Crystal record: W2O2I3Br5 (P1)

W2O2I3Br5 was derived from WOBr4 (I4) by replacing 37.5% of the Br by I in an ordered pattern.

We optimised the atoms and lattice with plane-wave r2SCAN+rVV10 in our DFT code. We then ran the hybrid HSE06 (VASP) on the result. For comparison we relaxed it with rVV10 (our DFT code).

Computing times, on virtual CPUs of a shared AMD EPYC server
Method | k-points | One run
r2SCAN+rVV10 (our DFT code) | 4×4×4 | 72 s on 2 CPUs
rVV10 (our DFT code) | 4×4×4 | 1.7 min on 1 CPU
r2SCAN (our DFT code) | 4×4×4 | 74 s on 1 CPU
HSE06 (VASP) | 2×2×2 | not given
HISS+SOC (our DFT code) | 2×2×2 | 4.5 min on 2 CPUs
One run is the wall time to compute the 12-atom cell from scratch, at fixed geometry with those k-points, plus any analysis of its bands, orbitals and charges, which differs between methods.

Spin-orbit coupling is left out of the properties listed below, though the crystal holds I and W. The formation energy's elemental references include the Br2 molecule and the I2 molecule.

data_W2O2I3Br5
_symmetry_space_group_name_H-M 'P1'
_symmetry_Int_Tables_number 1
_cell_length_a 6.896
_cell_length_b 6.955
_cell_length_c 7.638
_cell_angle_alpha 74.55
_cell_angle_beta 73.94
_cell_angle_gamma 87.23
loop_
_atom_site_label
_atom_site_fract_x
_atom_site_fract_y
_atom_site_fract_z
O1 0.0047 0.9996 0.7265
O2 0.0028 0.9983 0.2273
Br1 0.6801 0.1742 0.008
I1 0.6565 0.1879 0.5102
I2 0.7956 0.6508 0.1037
Br2 0.8157 0.6757 0.598
Br3 0.3224 0.8224 0.9331
Br4 0.3235 0.8198 0.4307
I3 0.2009 0.3525 0.8361
Br5 0.1907 0.3211 0.3448
W1 0.0025 0.9996 0.9938
W2 0.0046 0.998 0.4935

At 0 K, r2SCAN+rVV10 finds no imaginary vibration at the zone centre, though rVV10 finds it unstable against strain.

Method | Band gap (eV) | Formation energy (eV/atom) | Volume per atom (Å³) | Harmonic-mean electron mass (m_e)
r2SCAN+rVV10 | 0.60 | −1.092 | 28.27 | 0.595
HSE06 | 1.00 | n/a | n/a | n/a
rVV10 | 0.36 | −1.118 | 28.44 | 0.445

In r2SCAN+rVV10 the valence edge is mainly I p and Br p; the conduction edge is mainly W d.